Relaxed structures: SbTeI

In SbTeI, one Te atom in 12 was replaced by S or Br. All runs used one cell of 36 atoms, in which the atoms and the lattice relaxed.

S substituting for Te in SbTeI (C2/m), 1 in 12, relaxed in r2SCAN+D3(BJ):
36
Lattice="1.0555 6.3623 7.2582 1.0555 -6.3623 7.2582 13.827 0 -0.1122" pbc="T T T"
I 4.984 0.007 0.947
Sb 0.292 -0.001 1.849
Te 9.016 -0.01 2.865
Te 2.128 2.092 2.904
Te 2.062 -2.121 2.956
Te 12.733 0.029 4.205
Te 5.864 -2.121 4.304
Te 5.882 2.125 4.288
Sb 14.541 2.203 5.23
Sb 14.458 -2.121 5.29
Sb 7.668 -4.246 5.359
Sb 7.668 0.004 5.359
Sb 7.675 4.242 5.372
I 9.912 -2.121 6.205
I 9.919 2.127 6.189
I 2.984 4.242 6.241
I 2.866 -4.308 6.25
I 2.866 0.066 6.25
I 12.956 4.241 8.075
I 12.947 -4.212 8.216
I 6.032 -2.121 8.194
I 12.947 -0.029 8.216
I 6.039 2.114 8.205
Sb 8.313 -4.23 9.071
Sb 8.313 -0.011 9.071
Sb 1.347 2.122 9.108
Sb 8.257 4.241 9.064
Sb 1.362 -2.121 9.212
Te 10.072 2.131 10.123
Te 10.11 -2.121 10.158
Te 3.184 0.029 10.162
S 14.189 -2.121 11.392
Te 6.937 -0.004 11.546
Te 13.789 2.091 11.464
Sb 15.597 -0.082 12.488
I 10.975 -0.006 13.448

S substituting for Te in SbTeI (C2/m), 1 in 12, relaxed in rVV10:
36
Lattice="1.1213 6.4573 7.3692 1.1213 -6.4573 7.3692 13.7391 0 0.0242" pbc="T T T"
I 4.92 0.014 0.996
Sb 0.348 -0.001 1.878
Te 2.145 -2.152 3
Te 9.049 -0.018 2.969
Te 2.201 2.129 2.952
Te 12.635 0.033 4.41
Te 5.83 2.155 4.425
Te 5.807 -2.152 4.452
Sb 7.648 -4.31 5.512
Sb 14.393 -2.152 5.516
Sb 7.648 0.006 5.512
Sb 14.459 2.239 5.454
Sb 7.648 4.305 5.529
I 2.942 -4.367 6.371
I 9.951 -2.152 6.404
I 2.942 0.062 6.371
I 9.962 2.165 6.379
I 3.063 4.305 6.372
I 12.925 4.305 8.287
I 12.91 -4.278 8.435
I 6.045 -2.152 8.359
I 12.91 -0.027 8.435
I 6.042 2.138 8.365
Sb 1.47 2.154 9.247
Sb 8.391 -4.29 9.28
Sb 8.391 -0.014 9.28
Sb 8.314 4.305 9.273
Sb 1.46 -2.152 9.358
Te 3.322 0.023 10.321
Te 10.17 2.17 10.339
Te 10.216 -2.152 10.389
S 14.147 -2.152 11.714
Te 6.951 -0.003 11.795
Te 13.756 2.119 11.779
Sb 15.58 -0.087 12.824
I 11.083 -0.012 13.748

Br substituting for Te in SbTeI (C2/m), 1 in 12, relaxed in r2SCAN+D3(BJ):
36
Lattice="1.0337 6.4824 7.233 1.0337 -6.4824 7.233 13.7365 0 -0.1398" pbc="T T T"
I 4.935 -0.007 0.957
Sb 0.322 -0.03 1.871
Te 8.935 0.001 2.803
Te 2.081 2.174 2.903
Te 2.056 -2.161 2.985
Te 12.639 0.048 4.195
Te 5.842 -2.161 4.27
Te 5.835 2.17 4.258
Sb 14.197 -2.161 5.203
Sb 7.596 -4.333 5.307
Sb 7.596 0.011 5.306
Sb 7.6 4.322 5.314
Sb 0.876 2.013 5.461
I 9.837 -2.161 6.119
I 9.847 2.172 6.115
I 2.887 -4.39 6.222
I 2.887 0.068 6.222
I 2.952 4.322 6.225
I 12.873 -4.32 8.142
I 5.912 -2.161 8.131
I 12.873 -0.002 8.142
I 12.896 4.322 8.105
I 5.968 2.168 8.19
Sb 8.231 -4.317 9.007
Sb 8.231 -0.004 9.007
Sb 8.198 4.322 8.992
Sb 1.329 -2.161 9.101
Sb 1.356 2.191 9.104
Te 9.969 2.16 10.036
Te 9.99 -2.161 10.056
Te 3.115 -0.013 10.136
Br 13.808 -2.161 11.306
Te 13.672 2.113 11.428
Te 6.868 -0.009 11.491
Sb 1.91 0.148 12.694
I 10.88 -0.011 13.348

Br substituting for Te in SbTeI (C2/m), 1 in 12, relaxed in rVV10:
36
Lattice="1.093 6.5757 7.3351 1.093 -6.5757 7.3351 13.6714 0 -0.02" pbc="T T T"
I 4.873 -0.002 1
Sb 0.368 -0.031 1.899
Te 8.973 -0.003 2.892
Te 2.161 2.201 2.944
Te 2.128 -2.192 3.035
Te 5.799 -2.192 4.4
Te 12.556 0.053 4.375
Te 5.792 2.199 4.389
Sb 7.59 -4.396 5.447
Sb 14.156 -2.192 5.421
Sb 7.59 0.012 5.447
Sb 0.872 2.059 5.534
Sb 7.586 4.384 5.459
I 2.942 -4.433 6.331
I 9.884 -2.192 6.306
I 2.942 0.049 6.331
I 9.9 2.206 6.29
I 3.025 4.384 6.334
I 5.914 -2.192 8.275
I 5.966 2.194 8.335
I 12.872 4.384 8.278
I 12.853 -4.372 8.358
I 12.853 -0.012 8.358
Sb 8.298 -4.376 9.192
Sb 1.457 -2.192 9.205
Sb 8.298 -0.008 9.192
Sb 1.461 2.223 9.234
Sb 8.259 4.384 9.176
Te 10.066 2.195 10.227
Te 10.091 -2.192 10.261
Te 3.254 -0.009 10.279
Br 13.82 -2.192 11.615
Te 6.885 -0.007 11.724
Te 13.649 2.139 11.71
Sb 1.965 0.133 12.869
I 10.993 -0.014 13.625
